Relaxed structures: CaScCu2Ge2

In CaScCu2Ge2, every Cu atom was replaced by Mn, Zn, Ag or Au. Each began in the structure of CaScCu2Ge2, and the atoms and the lattice relaxed within its symmetry.

CaScCu2Ge2 (P-3m1), relaxed in r2SCAN (VASP):
{"group": "P-3m1", "cell": {"a": 4.215, "c": 7.113}, "sites": [["Ca", "1a", 0, 0, 0], ["Cu", "2d", "1/3", "2/3", 0.3076], ["Ge", "2d", "1/3", "2/3", 0.7144], ["Sc", "1b", 0, 0, 0.5]]}

CaScCu2Ge2 (P-3m1), relaxed in PBEsol (GPAW):
{"group": "P-3m1", "cell": {"a": 4.207, "c": 6.979}, "sites": [["Ca", "1a", 0, 0, 0], ["Cu", "2d", "1/3", "2/3", 0.3065], ["Ge", "2d", "1/3", "2/3", 0.7124], ["Sc", "1b", 0, 0, 0.5]]}

CaScMn2Ge2 (P-3m1), spin-polarized, relaxed in PBEsol (GPAW):
{"group": "P-3m1", "cell": {"a": 4.318, "c": 6.844}, "sites": [["Ca", "1a", 0, 0, 0], ["Ge", "2d", "1/3", "2/3", 0.7122], ["Mn", "2d", "1/3", "2/3", 0.3238], ["Sc", "1b", 0, 0, 0.5]]}

CaScZn2Ge2 (P-3m1), relaxed in PBEsol (GPAW):
{"group": "P-3m1", "cell": {"a": 4.207, "c": 7.435}, "sites": [["Ca", "1a", 0, 0, 0], ["Ge", "2d", "1/3", "2/3", 0.7387], ["Sc", "1b", 0, 0, 0.5], ["Zn", "2d", "1/3", "2/3", 0.3037]]}

CaScAg2Ge2 (P-3m1), relaxed in PBEsol (GPAW):
{"group": "P-3m1", "cell": {"a": 4.432, "c": 7.034}, "sites": [["Ag", "2d", "1/3", "2/3", 0.2927], ["Ca", "1a", 0, 0, 0], ["Ge", "2d", "1/3", "2/3", 0.7144], ["Sc", "1b", 0, 0, 0.5]]}

CaScAu2Ge2 (P-3m1), unstable to distortion according to a learned potential, relaxed in PBEsol (GPAW):
{"group": "P-3m1", "cell": {"a": 4.424, "c": 7.03}, "sites": [["Au", "2d", "1/3", "2/3", 0.2918], ["Ca", "1a", 0, 0, 0], ["Ge", "2d", "1/3", "2/3", 0.7154], ["Sc", "1b", 0, 0, 0.5]]}

CaScZn2Ge2 (P-3m1), held on the lattice of CaScCu2Ge2, relaxed in r2SCAN (VASP):
{"group": "P-3m1", "cell": {"a": 4.216, "c": 7.113}, "sites": [["Ca", "1a", 0, 0, 0], ["Ge", "2d", "1/3", "2/3", 0.7421], ["Sc", "1b", 0, 0, 0.5], ["Zn", "2d", "1/3", "2/3", 0.2981]]}

CaScZn2Ge2 (P-3m1), held on the lattice of CaScCu2Ge2, relaxed in PBEsol (GPAW):
{"group": "P-3m1", "cell": {"a": 4.207, "c": 6.979}, "sites": [["Ca", "1a", 0, 0, 0], ["Ge", "2d", "1/3", "2/3", 0.7421], ["Sc", "1b", 0, 0, 0.5], ["Zn", "2d", "1/3", "2/3", 0.2993]]}
